LaSc2Zn (P4/mmm)

The starting structure is a calculated one from the Alexandria database (agm003182036).

How was it computed?
Our DFT code relaxed the cell in r2SCAN, with our DFT code's soft PAW datasets, plane waves to 500 eV, Gaussian smearing of 0.1 eV. A copy was also relaxed with PBEsol (our DFT code).

Computing times, on virtual CPUs of a shared AMD EPYC server
Method | k-points | One run
r2SCAN (our DFT code) | 11×11×5 | 28 s on 1 CPU
PBEsol (our DFT code) | 11×11×5 | 20 s on 1 CPU
r2SCAN+D3(BJ)-ATM (our DFT code) | 11×11×5 | 21 s on 1 CPU
MS-PBEl (VASP) | 11×11×5 | not given
HSE06 (our DFT code) | 9×9×4 | 40 s on 2 CPUs
One run is the wall time to compute the 4-atom cell from scratch, at fixed geometry with those k-points, plus any analysis of its bands, orbitals and charges, which differs between methods.

The plasma energy is the unscreened one, from the bands' slopes on the Fermi surface, which was sampled on a fine grid of its own, and not on the k-mesh. It is not the plasmon's energy, which is shifted by transitions between bands. Among metals that have been measured, Drude fits to optical data mostly come within 10% of such values for simple and noble metals. They are up to about 40% lower for transition metals and their compounds, and lower still for strongly correlated ones. The mean over directions is a root mean square. The product ρλ of resistivity and mean free path follows from the Fermi surface alone, which was sampled on a fine grid of its own, and not on the k-mesh. It assumes one mean free path λ for all electrons, and gives neither ρ nor λ by itself. The smaller it is, the less resistivity a thin film's or wire's surfaces add. As a guide to real films it is rough: among metals that have been measured, fits to resistivity against thickness match it for some, and are larger for most, at times tenfold. The mean over directions is a harmonic one, and can be far from the value in any one direction: here the values in the basal plane and along c differ by a factor of up to 1.6.

Where are the atoms?
The crystal is tetragonal (P4/mmm). Its primitive cell in POSCAR format:
LaSc2Zn
1.0
3.377 0 0
0 3.377 0
0 0 8.6813
Sc Zn La
2 1 1
Direct
0.5 0.5 0.3128
0.5 0.5 0.6872
0 0 0.5
0 0 0

What is known of its stability?
At 0 K, PBEsol finds an imaginary vibration in a supercell of 128 atoms, which may only come from too few k-points, though PBEsol in the program Quantum ESPRESSO finds no imaginary vibration at the zone centre.

What does the calculation predict?
Property | r2SCAN | PBEsol
Formation energy (eV/atom) | −0.159 | −0.143
Volume per atom (Å³) | 24.75 | 23.18
Drude plasma energy (mean over directions), in eV | 3.72 | 4.14
Resistivity times mean free path, ρλ (mean over directions), in 10⁻¹⁶ Ω m² | 13.5 | 11.1

It has no band gap in r2SCAN, and the states at the Fermi level are mainly Sc d and La d. It has none in HSE06 either.